Computed properties of Hf3ZrS7Se (Cm)

The starting structure is that of HfS2 (P-3m1), with 1/4 of the Hf replaced by Zr and 1/8 of the S replaced by Se in one ordered arrangement.

The geometry is from PBE+D3(BJ) (VASP, 450 eV cutoff) under symmetry constraints. Values from the machine-learned potential PET-OMat-S+D3(BJ) follow a separate relaxation.

Computing times, on virtual CPUs of a shared server
Method | k-points | One run
PBE+D3(BJ) (VASP) | 7×5×7 | 3.3 min on 6 CPUs
PET-OMat-S+D3(BJ) | n/a | under 1 s on 1 CPU
One run is the wall time to compute the 12-atom cell from scratch, at fixed geometry with those k-points, plus any analysis of its bands, orbitals and charges, which differs between methods.

The formation energy's elemental references include the S8 molecule.

The crystal is monoclinic (Cm). Its primitive cell in extended XYZ format, in Å:
12
Lattice="-3.6212 0 0 0 -1.6327 -6.0521 1.8106 -10.3818 6.0522" pbc="T T T"
S -1.811 -3.969 2.141
S 0 -2.469 -3.667
S -1.811 -1.644 -0.636
S 0 -10.327 0.628
S -1.811 -7.304 0.908
S -1.811 -9.516 3.651
S 0 -8.153 -2.144
Se 0 -4.604 -0.91
Zr -1.811 -6.489 -1.502
Hf -1.811 -11.992 -0.006
Hf 0 -11.183 3.02
Hf 0 -5.636 1.543

Zr has 4 S at 2.54 to 2.57 and 2 Se at 2.68 Å.

Property | PBE+D3(BJ) | PET-OMat-S+D3(BJ)
Band gap (eV) | 0.62 | n/a
Formation energy (eV/atom) | −1.644 | −1.653
Volume per atom (Å³) | 21.94 | 21.98
Bulk modulus (GPa) | n/a | 40
Harmonic-mean hole mass (m_e) | 0.32 | n/a

In PBE+D3(BJ) the gap is indirect; the valence edge is mainly S p and Se p; the conduction edge is mainly Hf d and Zr d.

At 0 K, PET-OMat-S+D3(BJ) finds no imaginary vibration in a supercell of 48 atoms.